NbMoS2Se2 (Imm2)

The starting structure is that of MoS2 (P6_3/mmc), with 1/2 of the Mo replaced by Nb and 1/2 of the S replaced by Se in one ordered arrangement.

How was it computed?
The geometry is from r2SCAN+rVV10 (our DFT code, 500 eV cutoff) under symmetry constraints. Single-point runs followed with the hybrid HSE06 (our DFT code) and LDA (VASP). Values from rVV10 (our DFT code) follow a separate relaxation.

Computing times, on virtual CPUs of a shared AMD EPYC server
Method | k-points | One run
r2SCAN+rVV10 (our DFT code) | 9×9×9 | 2.8 min on 2 CPUs
r2SCAN+rVV10 (VASP) | 9×9×9 | not given
rVV10 (our DFT code) | 9×9×9 | 1.8 min on 2 CPUs
LDA (VASP) | 9×9×9 | not given
MS0 (VASP) | 9×9×9 | not given
r2SCAN (VASP) | 9×9×9 | not given
HSE06 (our DFT code) | 9×9×9 | 2.5 min on 16 CPUs
One run is the wall time to compute the 12-atom cell from scratch, at fixed geometry with those k-points, plus any analysis of its bands, orbitals and charges, which differs between methods.

The formation energy's elemental references include the S8 molecule. HSE06 tends to make a metal's bands too wide and its moments too large, so a GGA is often nearer to measurement. The density of states is a broadened average over interpolated bands, and can be 20% or more from the value at the Fermi level itself.

What does the calculation predict?
Method | Formation energy (eV/atom) | Density of states within 0.4 eV of E_F (states/eV per atom)
r2SCAN+rVV10 | −1.011 | 0.35
rVV10 | −0.870 | 0.41
HSE06 | n/a | 0.27
LDA | n/a | 0.39

Where are the atoms?
data_NbMoS2Se2
_symmetry_space_group_name_H-M 'Imm2'
_symmetry_Int_Tables_number 44
_cell_length_a 3.322
_cell_length_b 25.371
_cell_length_c 5.751
_cell_angle_alpha 90
_cell_angle_beta 90
_cell_angle_gamma 90
loop_
_atom_site_label
_atom_site_fract_x
_atom_site_fract_y
_atom_site_fract_z
S1 0 0.3083 0.6777
S2 0 0.4374 0.3198
Se1 0 0.0662 0.3234
Se2 0 0.1839 0.6789
Nb1 0 0 0.669
Nb2 0.5 0 0.1414
Mo1 0 0.25 0.3449